Relaxed structures: GaSb

Biaxial strain was applied to GaSb in the (001) plane. Positive strain is tensile. The atoms and the rest of the lattice relaxed, so that the only stress is the imposed one.

GaSb (F-43m), -1.2% biaxial strain in the (001) plane, relaxed in PBE (ABINIT):
{"group": "I-4m2", "cell": {"a": 4.342, "c": 6.279}, "sites": [["Ga", "2a", 0, 0, 0], ["Sb", "2c", 0, 0.5, 0.25]]}

GaSb (F-43m), -1.2% biaxial strain in the (001) plane, relaxed in r2SCAN (VASP):
{"group": "I-4m2", "cell": {"a": 4.287, "c": 6.199}, "sites": [["Ga", "2a", 0, 0, 0], ["Sb", "2c", 0, 0.5, 0.25]]}

GaSb (F-43m), -2.4% biaxial strain in the (001) plane, relaxed in PBE (ABINIT):
{"group": "I-4m2", "cell": {"a": 4.289, "c": 6.341}, "sites": [["Ga", "2a", 0, 0, 0], ["Sb", "2c", 0, 0.5, 0.25]]}

GaSb (F-43m), -3.6% biaxial strain in the (001) plane, relaxed in PBEsol (Quantum ESPRESSO):
{"group": "I-4m2", "cell": {"a": 4.166, "c": 6.303}, "sites": [["Ga", "2a", 0, 0, 0], ["Sb", "2c", 0, 0.5, 0.25]]}

GaSb (F-43m), -3.6% biaxial strain in the (001) plane, relaxed in PBE (ABINIT):
{"group": "I-4m2", "cell": {"a": 4.237, "c": 6.403}, "sites": [["Ga", "2a", 0, 0, 0], ["Sb", "2c", 0, 0.5, 0.25]]}

GaSb (F-43m), -3.6% biaxial strain in the (001) plane, relaxed in r2SCAN (VASP):
{"group": "I-4m2", "cell": {"a": 4.182, "c": 6.319}, "sites": [["Ga", "2a", 0, 0, 0], ["Sb", "2c", 0, 0.5, 0.25]]}

GaSb (F-43m), -3.6% biaxial strain in the (001) plane, other dimensions held, relaxed in PBEsol (Quantum ESPRESSO):
{"group": "I-4m2", "cell": {"a": 4.166, "c": 6.111}, "sites": [["Ga", "2a", 0, 0, 0], ["Sb", "2c", 0, 0.5, 0.25]]}

GaSb (F-43m), -3.6% biaxial strain in the (001) plane, other dimensions held, relaxed in PBE (ABINIT):
{"group": "I-4m2", "cell": {"a": 4.237, "c": 6.215}, "sites": [["Ga", "2a", 0, 0, 0], ["Sb", "2c", 0, 0.5, 0.25]]}

GaSb (F-43m), -3.6% biaxial strain in the (001) plane, other dimensions held, relaxed in r2SCAN (VASP):
{"group": "I-4m2", "cell": {"a": 4.182, "c": 6.136}, "sites": [["Ga", "2a", 0, 0, 0], ["Sb", "2c", 0, 0.5, 0.25]]}
